Tetragonal GeTaNbO6 from first principles

This crystal was built from MgTaNbO6 (P42nm; itself made from MgTa2O6 by substitution) by replacing Mg by Ge.

Method
PBEsol: plane-wave DFT (VASP), gave the structure
HSE06@PBE: hybrid DFT (GPAW), at the PBEsol geometry
PET-OMat-S: machine-learned potential, relaxed for itself

Computing times, on virtual CPUs of a shared server
Method | k-points | One run
PBEsol (VASP) | 5×5×3 | not given
SCAN (VASP) | 5×5×3 | not given
HSE06@PBE (GPAW) | 3×3×1 | 2.5 min on 4 CPUs
PET-OMat-S | n/a | under 1 s on 1 CPU
One run is the wall time to compute the 18-atom cell from scratch, at fixed geometry with those k-points, plus any analysis of its bands, orbitals and charges, which differs between methods.

In PBEsol, the valence edge lies off the points of symmetry and was only roughly located, which at times puts the hole mass 10% or more off.

Structure
The crystal is tetragonal (P42nm). Its primitive cell in extended XYZ format, in Å:
18
Lattice="4.8135 0 0 0 4.8135 0 0 0 9.4949" pbc="T T T"
O 1.413 1.413 6.512
O 3.401 3.401 6.512
O 1.404 1.404 2.966
O 3.819 0.994 1.765
O 0.994 3.819 1.765
O 1.003 3.81 7.713
O 3.277 3.277 0.003
O 3.944 0.87 4.75
O 0.87 3.944 4.75
O 1.537 1.537 0.003
O 3.41 3.41 2.966
O 3.81 1.003 7.713
Ge 0 0 0.022
Ge 2.407 2.407 4.77
Nb 2.407 2.407 7.913
Nb 0 0 3.166
Ta 2.407 2.407 1.588
Ta 0 0 6.336

Ta has 6 O at 1.98 to 2.01 Å; Nb has 6 O at 1.98 to 2.01 Å; Ge has 6 O at 2.17 to 2.29 Å.

Properties
Property | Method and value
Band gap (eV) | PBEsol gives 0.82, HSE06@PBE gives 2.05
Formation energy (eV/atom) | PBEsol gives −2.414
Volume per atom (Å³) | PBEsol gives 12.22, PET-OMat-S gives 12.78
Harmonic-mean hole mass (m_e) | PBEsol gives 1.00

In PBEsol the gap is nearly direct; the valence edge is mainly O p and Ge s; the conduction edge is mainly Nb d and Ta d.

Stability
At 0 K, PET-OMat-S finds it unstable, with imaginary vibration at the zone centre (down to 98i cm⁻¹).